Relaxed structures: Au3Ge2

Films of Au3Ge2 with (100) faces were cut to different thicknesses. Each has the bulk's composition, and bare surfaces. The in-plane lattice was held at the bulk's, and all atoms relaxed.

The (100) surface of Au3Ge2 (P-1), 4.9 Å film, relaxed in PBEsol:
10
Lattice="6.7345 -0.0001 0 -0.7017 5.5993 0 0 0 17.6097" pbc="T T F"
Au 0.618 3.936 7.038
Ge 0.422 1.46 7.304
Au 4.941 4.966 7.694
Ge 2.448 5.537 7.774
Au 4.819 2.036 8.324
Au 2.158 1.75 9.286
Ge 3.827 3.849 9.836
Au 1.334 4.419 9.916
Ge -0.179 2.326 10.306
Au 5.658 5.449 10.572

The (100) surface of Au3Ge2 (P-1), 4.9 Å film, relaxed in r2SCAN:
10
Lattice="6.7425 0.0233 0 -0.6831 5.7534 0 0 0 17.6097" pbc="T T F"
Au 0.642 4.098 6.942
Ge 0.264 1.66 7.3
Au 4.992 5.225 7.654
Ge 2.462 5.606 7.842
Au 4.832 2.092 8.565
Au 2.166 1.824 9.045
Ge 3.853 4.064 9.768
Au 1.323 4.444 9.956
Ge -0.009 2.233 10.31
Au 5.673 5.572 10.668

The (100) surface of Au3Ge2 (P-1), 14.7 Å film, relaxed in PBEsol:
30
Lattice="6.7345 -0.0001 0 -0.7017 5.5993 0 0 0 27.3835" pbc="T T F"
Ge 0.742 0.682 6.889
Ge 2.558 4.869 7.336
Au 0.56 3.184 7.392
Au 5.133 4.858 8.186
Au 2.62 1.51 8.439
Au 5.311 1.972 8.877
Ge 3.402 3.661 9.746
Au 0.968 4.71 9.681
Ge 0.186 2.477 10.878
Au 5.131 0.33 11.09
Au 2.564 1.536 11.326
Ge 0.159 5.221 12.029
Ge 3.841 3.661 12.342
Au 6.148 3.092 13.316
Au 2.327 5.409 13.508
Au 5.837 0.35 13.876
Au 2.015 2.667 14.068
Ge 4.322 2.098 15.042
Ge 1.27 0.538 15.354
Au 5.599 4.223 16.057
Au 3.033 5.429 16.294
Ge 1.243 3.282 16.505
Ge 4.762 2.098 17.638
Au 0.461 1.049 17.703
Au 2.852 3.787 18.506
Au 5.544 4.249 18.944
Au 3.031 0.9 19.198
Ge 5.606 0.89 20.048
Au 0.869 2.575 19.991
Ge 0.687 5.077 20.494

The (100) surface of Au3Ge2 (P-1), 14.7 Å film, relaxed in r2SCAN:
30
Lattice="6.7425 0.0233 0 -0.6831 5.7534 0 0 0 27.3835" pbc="T T F"
Ge 0.713 0.738 6.893
Ge 2.466 4.967 7.307
Au 0.517 3.211 7.422
Au 5.087 5.005 8.011
Au 2.646 1.497 8.413
Au 5.352 1.91 8.946
Ge 3.492 3.674 9.612
Au 1.008 4.802 9.679
Ge 0.183 2.616 10.861
Au 5.06 0.423 11.264
Au 2.467 1.565 11.34
Ge 0.08 5.35 11.994
Ge 3.798 3.736 12.195
Au 6.124 3.215 13.275
Au 2.306 5.466 13.402
Au 5.887 0.482 13.981
Au 2.069 2.733 14.109
Ge 4.395 2.213 15.189
Ge 1.371 0.575 15.389
Au 5.726 4.383 16.044
Au 3.133 5.525 16.12
Ge 1.267 3.309 16.522
Au 0.443 1.122 17.705
Ge 4.701 2.274 17.772
Au 2.842 4.038 18.437
Au 5.547 4.452 18.971
Au 3.106 0.943 19.372
Au 0.934 2.714 19.961
Ge 5.727 0.981 20.077
Ge 0.738 5.187 20.49

The (100) surface of Au3Ge2 (P-1), 19.5 Å film, relaxed in PBEsol:
40
Lattice="6.7345 -0.0001 0 -0.7017 5.5993 0 0 0 32.2705" pbc="T T F"
Au 0.695 3.29 7.055
Ge 1.063 0.81 7.152
Ge 2.695 4.862 7.193
Au 5.252 4.894 8.072
Au 5.576 2.075 8.728
Au 2.955 1.144 8.871
Ge 3.463 3.612 9.622
Au 0.949 4.358 9.604
Au 5.197 0.273 10.827
Ge 0.223 2.287 10.99
Au 2.676 1.643 11.574
Ge 0.337 5.165 11.908
Ge 3.835 3.845 12.336
Au 6.129 3.109 13.289
Au 5.932 0.31 13.691
Au 2.27 5.354 13.663
Au 1.928 2.589 14.211
Ge 4.306 1.93 14.848
Ge 1.117 0.543 15.648
Au 5.459 4.154 15.891
Au 2.947 5.391 16.38
Ge 1.256 3.402 16.623
Ge 4.802 2.015 17.422
Au 0.445 1.357 18.06
Au 3.176 3.636 18.579
Au 6.136 4.191 18.608
Au 2.979 0.836 18.982
Ge 5.272 0.1 19.935
Ge 1.334 4.38 20.362
Au 6.431 2.303 20.696
Ge 2.15 1.659 21.28
Au 3.91 3.673 21.443
Ge 5.645 0.334 22.648
Au 0.722 5.187 22.666
Au 6.152 2.802 23.399
Au 3.532 1.87 23.542
Au 3.154 4.651 24.199
Ge 1.31 3.136 25.118
Ge 5.711 4.683 25.078
Au 1.678 0.656 25.216

The (100) surface of Au3Ge2 (P-1), 19.5 Å film, relaxed in r2SCAN:
40
Lattice="6.7425 0.0233 0 -0.6831 5.7534 0 0 0 32.2705" pbc="T T F"
Ge 1.212 1.045 7.01
Au 0.794 3.493 7.186
Ge 2.699 5.265 7.202
Au 5.432 5.296 7.87
Au 5.675 2.201 8.783
Au 2.967 1.468 8.894
Ge 3.79 3.938 9.381
Au 1.236 4.697 9.682
Au 5.487 0.368 10.885
Ge 0.457 2.507 10.901
Au 2.746 1.618 11.685
Ge 3.966 3.89 12.032
Ge 0.498 5.207 12.051
Au 6.152 3.14 13.214
Au 2.582 5.305 13.592
Au 6.09 0.351 13.736
Au 1.954 2.565 14.274
Ge 4.361 1.943 14.844
Ge 1.123 0.508 15.731
Au 5.481 4.238 15.886
Au 2.968 5.603 16.384
Ge 1.267 3.556 16.539
Ge 4.771 2.144 17.427
Au 0.436 1.5 17.997
Au 3.043 3.737 18.534
Au 5.867 4.536 18.679
Au 2.981 0.948 19.056
Ge 5.166 0.197 20.239
Ge 1.208 4.611 20.219
Au 6.386 2.469 20.585
Ge 1.933 1.557 21.37
Au 3.645 3.72 21.386
Au 0.47 5.121 22.589
Ge 5.342 0.15 22.889
Au 6.166 2.619 23.376
Au 3.457 1.887 23.487
Au 3.017 4.545 24.4
Au 1.595 0.571 25.084
Ge 5.75 4.576 25.069
Ge 1.177 3.02 25.261
